Relaxed structures: KNaMg2P2

In KNaMg2P2, a fraction x of the Mg atoms was replaced by Zn. Every composition used one cell of 12 atoms with 4 of these sites, and the atoms and the lattice relaxed.

KNaMg2P2 (P4mm), relaxed in AM05 (VASP):
{"group": "P4mm", "cell": {"a": 4.366, "c": 7.316}, "sites": [["K", "1b", 0.5, 0.5, 0.9982], ["Mg", "2c", 0, 0.5, 0.6302], ["Na", "1a", 0, 0, 0.2819], ["P", "1a", 0, 0, 0.8268], ["P", "1b", 0.5, 0.5, 0.4332]]}

KNaMg2P2 (P4mm), relaxed in r2SCAN+D3(BJ) (our DFT code):
{"group": "P4mm", "cell": {"a": 4.348, "c": 7.2}, "sites": [["K", "1a", 0, 0, 0.0003], ["Mg", "2c", 0, 0.5, 0.6311], ["Na", "1b", 0.5, 0.5, 0.2739], ["P", "1a", 0, 0, 0.4345], ["P", "1b", 0.5, 0.5, 0.8297]]}

KNaMg2P2 (P4mm), relaxed in mBEEF (VASP):
{"group": "P4mm", "cell": {"a": 4.348, "c": 7.321}, "sites": [["K", "1a", 0, 0, 0.0005], ["Mg", "2c", 0, 0.5, 0.6294], ["Na", "1b", 0.5, 0.5, 0.2841], ["P", "1a", 0, 0, 0.4348], ["P", "1b", 0.5, 0.5, 0.8225]]}

KNaMg2P2 (P4mm), relaxed in HSE06 (our DFT code):
{"group": "P4mm", "cell": {"a": 4.375, "c": 7.307}, "sites": [["K", "1b", 0.5, 0.5, 0.9997], ["Mg", "2c", 0, 0.5, 0.6305], ["Na", "1a", 0, 0, 0.2791], ["P", "1a", 0, 0, 0.8259], ["P", "1b", 0.5, 0.5, 0.4349]]}

K2Na2Mg3ZnP4 (Fmm2), relaxed in PBEsol (our DFT code):
{"group": "Fmm2", "cell": {"a": 8.558, "b": 8.571, "c": 14.583}, "sites": [["K", "8c", 0, 0.2446, 0.7485], ["Mg", "4a", 0, 0, 0.0628], ["Mg", "8b", 0.25, 0.25, 0.0649], ["Na", "8d", 0.2357, 0, 0.3925], ["P", "8c", 0, 0.2423, 0.4662], ["P", "8d", 0.2461, 0, 0.6631], ["Zn", "4a", 0, 0, 0.5675]]}

K2Na2Mg3ZnP4 (Fmm2), relaxed in AM05 (VASP):
{"group": "Fmm2", "cell": {"a": 8.562, "b": 8.585, "c": 14.759}, "sites": [["K", "8c", 0, 0.2451, 0.748], ["Mg", "4a", 0, 0, 0.0624], ["Mg", "8b", 0.25, 0.25, 0.0643], ["Na", "8d", 0.2366, 0, 0.3962], ["P", "8c", 0, 0.2429, 0.466], ["P", "8d", 0.2458, 0, 0.661], ["Zn", "4a", 0, 0, 0.567]]}

K2Na2Mg3ZnP4 (Fmm2), relaxed in mBEEF (VASP):
{"group": "Fmm2", "cell": {"a": 8.551, "b": 8.568, "c": 14.781}, "sites": [["K", "8c", 0, 0.2452, 0.7494], ["Mg", "4a", 0, 0, 0.0621], ["Mg", "8b", 0.25, 0.25, 0.0638], ["Na", "8d", 0.2376, 0, 0.3967], ["P", "8c", 0, 0.2454, 0.4662], ["P", "8d", 0.2479, 0, 0.6596], ["Zn", "4a", 0, 0, 0.5669]]}

K2Na2Mg3ZnP4 (Fmm2), relaxed in HSE06 (our DFT code):
{"group": "Fmm2", "cell": {"a": 8.603, "b": 8.624, "c": 14.748}, "sites": [["K", "8c", 0, 0.2446, 0.7489], ["Mg", "4a", 0, 0, 0.0626], ["Mg", "8b", 0.25, 0.25, 0.0644], ["Na", "8d", 0.2357, 0, 0.3947], ["P", "8c", 0, 0.2442, 0.4666], ["P", "8d", 0.2472, 0, 0.6609], ["Zn", "4a", 0, 0, 0.567]]}

KNaMgZnP2 (Pmm2), relaxed in r2SCAN (our DFT code):
{"group": "Pmm2", "cell": {"a": 4.192, "b": 4.224, "c": 7.489}, "sites": [["K", "1a", 0, 0, 0.0045], ["Mg", "1c", 0.5, 0, 0.3732], ["Na", "1d", 0.5, 0.5, 0.6971], ["P", "1a", 0, 0, 0.5698], ["P", "1d", 0.5, 0.5, 0.1834], ["Zn", "1b", 0, 0.5, 0.3713]]}

KNaMgZnP2 (Pmm2), relaxed in PBEsol (our DFT code):
{"group": "Pmm2", "cell": {"a": 4.17, "b": 4.195, "c": 7.421}, "sites": [["K", "1b", 0, 0.5, 0.005], ["Mg", "1d", 0.5, 0.5, 0.3724], ["Na", "1c", 0.5, 0, 0.701], ["P", "1b", 0, 0.5, 0.571], ["P", "1c", 0.5, 0, 0.1792], ["Zn", "1a", 0, 0, 0.3708]]}

KNaMgZnP2 (Pmm2), relaxed in AM05 (VASP):
{"group": "Pmm2", "cell": {"a": 4.168, "b": 4.205, "c": 7.529}, "sites": [["K", "1a", 0, 0, 0.0061], ["Mg", "1c", 0.5, 0, 0.3735], ["Na", "1d", 0.5, 0.5, 0.6927], ["P", "1a", 0, 0, 0.571], ["P", "1d", 0.5, 0.5, 0.1841], ["Zn", "1b", 0, 0.5, 0.372]]}

KNaMgZnP2 (Pmm2), relaxed in r2SCAN+D3(BJ) (our DFT code):
{"group": "Pmm2", "cell": {"a": 4.173, "b": 4.191, "c": 7.333}, "sites": [["K", "1a", 0, 0, 0.0032], ["Mg", "1c", 0.5, 0, 0.372], ["Na", "1d", 0.5, 0.5, 0.7064], ["P", "1a", 0, 0, 0.5706], ["P", "1d", 0.5, 0.5, 0.177], ["Zn", "1b", 0, 0.5, 0.3701]]}

KNaMgZnP2 (Pmm2), relaxed in mBEEF (VASP):
{"group": "Pmm2", "cell": {"a": 4.156, "b": 4.212, "c": 7.64}, "sites": [["K", "1a", 0, 0, 0.0036], ["Mg", "1c", 0.5, 0, 0.3764], ["Na", "1d", 0.5, 0.5, 0.6807], ["P", "1a", 0, 0, 0.5729], ["P", "1d", 0.5, 0.5, 0.1917], ["Zn", "1b", 0, 0.5, 0.374]]}

KNaMgZnP2 (Pmm2), relaxed in HSE06 (our DFT code):
{"group": "Pmm2", "cell": {"a": 4.204, "b": 4.236, "c": 7.517}, "sites": [["K", "1a", 0, 0, 0.0042], ["Mg", "1c", 0.5, 0, 0.3734], ["Na", "1d", 0.5, 0.5, 0.6957], ["P", "1a", 0, 0, 0.5701], ["P", "1d", 0.5, 0.5, 0.1842], ["Zn", "1b", 0, 0.5, 0.3718]]}

KNaMgZnP2 (Pmm2), relaxed in LDA (SIESTA):
{"group": "Pmm2", "cell": {"a": 4.125, "b": 4.147, "c": 7.276}, "sites": [["K", "1a", 0, 0, 0.005], ["Mg", "1c", 0.5, 0, 0.3713], ["Na", "1d", 0.5, 0.5, 0.7036], ["P", "1a", 0, 0, 0.5748], ["P", "1d", 0.5, 0.5, 0.1728], ["Zn", "1b", 0, 0.5, 0.3719]]}

K2Na2MgZn3P4 (Fmm2), relaxed in PBEsol (our DFT code):
{"group": "Fmm2", "cell": {"a": 8.236, "b": 8.269, "c": 14.889}, "sites": [["K", "8d", 0.2479, 0, 0.2464], ["Mg", "4a", 0, 0, 0.5624], ["Na", "8c", 0, 0.2433, 0.9032], ["P", "8c", 0, 0.2447, 0.158], ["P", "8d", 0.2441, 0, 0.9652], ["Zn", "4a", 0, 0, 0.0648], ["Zn", "8b", 0.25, 0.25, 0.0639]]}

K2Na2MgZn3P4 (Fmm2), relaxed in AM05 (VASP):
{"group": "Fmm2", "cell": {"a": 8.239, "b": 8.283, "c": 15.112}, "sites": [["K", "8d", 0.248, 0, 0.2458], ["Mg", "4a", 0, 0, 0.562], ["Na", "8c", 0, 0.2435, 0.9073], ["P", "8c", 0, 0.2444, 0.1556], ["P", "8d", 0.2445, 0, 0.9653], ["Zn", "4a", 0, 0, 0.064], ["Zn", "8b", 0.25, 0.25, 0.0633]]}

KNaZn2P2 (P4mm), relaxed in r2SCAN (our DFT code):
{"group": "P4mm", "cell": {"a": 4.088, "c": 7.591}, "sites": [["K", "1a", 0, 0, 0.9913], ["Na", "1b", 0.5, 0.5, 0.3194], ["P", "1a", 0, 0, 0.4309], ["P", "1b", 0.5, 0.5, 0.8078], ["Zn", "2c", 0, 0.5, 0.6256]]}

KNaZn2P2 (P4mm), relaxed in PBEsol (our DFT code):
{"group": "P4mm", "cell": {"a": 4.056, "c": 7.516}, "sites": [["K", "1b", 0.5, 0.5, 0.9908], ["Na", "1a", 0, 0, 0.3151], ["P", "1a", 0, 0, 0.8115], ["P", "1b", 0.5, 0.5, 0.4305], ["Zn", "2c", 0, 0.5, 0.6263]]}

KNaZn2P2 (P4mm), relaxed in AM05 (VASP):
{"group": "P4mm", "cell": {"a": 4.061, "c": 7.62}, "sites": [["K", "1a", 0, 0, 0.9895], ["Na", "1b", 0.5, 0.5, 0.3219], ["P", "1a", 0, 0, 0.4312], ["P", "1b", 0.5, 0.5, 0.8073], ["Zn", "2c", 0, 0.5, 0.6254]]}

KNaZn2P2 (P4mm), relaxed in r2SCAN+D3(BJ) (our DFT code):
{"group": "P4mm", "cell": {"a": 4.063, "c": 7.409}, "sites": [["K", "1a", 0, 0, 0.9936], ["Na", "1b", 0.5, 0.5, 0.3094], ["P", "1a", 0, 0, 0.4292], ["P", "1b", 0.5, 0.5, 0.8147], ["Zn", "2c", 0, 0.5, 0.6269]]}

KNaZn2P2 (P4mm), relaxed in mBEEF (VASP):
{"group": "P4mm", "cell": {"a": 4.105, "c": 7.69}, "sites": [["K", "1b", 0.5, 0.5, 0.9915], ["Na", "1a", 0, 0, 0.3291], ["P", "1a", 0, 0, 0.8032], ["P", "1b", 0.5, 0.5, 0.4283], ["Zn", "2c", 0, 0.5, 0.6242]]}

KNaZn2P2 (P4mm), relaxed in LDA (SIESTA):
{"group": "P4mm", "cell": {"a": 4.0, "c": 7.348}, "sites": [["K", "1a", 0, 0, 0.9924], ["Na", "1b", 0.5, 0.5, 0.313], ["P", "1a", 0, 0, 0.4256], ["P", "1b", 0.5, 0.5, 0.8178], ["Zn", "2c", 0, 0.5, 0.6259]]}
